Ta3NbGa2B2 (Cm)

Ta3NbGa2B2 was modelled from Ta2GaC (R3m) by replacing C by B, then replacing 25% of the Ta by Nb in an ordered pattern.

We optimised the atoms and lattice with plane-wave r2SCAN, keeping the symmetry. For comparison we relaxed it with the hybrid HISS, PBEsol and the machine-learned potential PET-OMat-S.

Computing times, on virtual CPUs of a shared AMD EPYC server
Method | k-points | One run
r2SCAN | 12×7×12 | 4.8 min on 1 CPU
PBEsol | 12×7×12 | 2.9 min on 1 CPU
HISS | 10×6×10 | 3.1 min on 8 CPUs
PET-OMat-S | n/a | under 1 s on 1 CPU
One run is the wall time to compute the 8-atom cell from scratch, at fixed geometry with those k-points, plus any analysis of its bands, orbitals and charges, which differs between methods.

HISS tends to make a metal's bands too wide and its moments too large, so a GGA is often nearer to measurement. HISS is a doubly range-separated hybrid on PBE, with exact exchange only at middle range. The density of states is a broadened average over interpolated bands, and can be 20% or more from the value at the Fermi level itself.

Property | r2SCAN | HISS | PBEsol | PET-OMat-S
Formation energy (eV/atom) | −0.506 | n/a | −0.484 | −0.434
Volume per atom (Å³) | 14.94 | 14.76 | 14.71 | 15.26
Bulk modulus (GPa) | n/a | n/a | 180 | 164
Density of states within 0.4 eV of E_F (states/eV per atom) | 0.31 | 0.25 | 0.33 | n/a
Shear modulus (GPa) | n/a | n/a | 112 | 95
Debye temperature from elasticity (K) | n/a | n/a | 425 | 395

It has no band gap in r2SCAN, and the states at the Fermi level are mainly Ta d and Nb d. It has none in HISS either.

At 0 K, r2SCAN finds no imaginary vibration at the zone centre.

The crystal is monoclinic (Cm). Its primitive cell in POSCAR format:
Ta3NbGa2B2
1.0
1.5837 -2.743 0
4.754 2.7447 -0.0004
-1.5847 0.9138 6.8743
B Ga Nb Ta
2 2 1 3
Direct
0.089 0.6969 0.178
0.5888 0.1958 0.1776
0.8408 0.2823 0.6816
0.3406 0.7779 0.6811
0.9977 0.9991 0.9953
0.4985 0.4997 0.997
0.6819 0.8941 0.3639
0.1815 0.3938 0.3631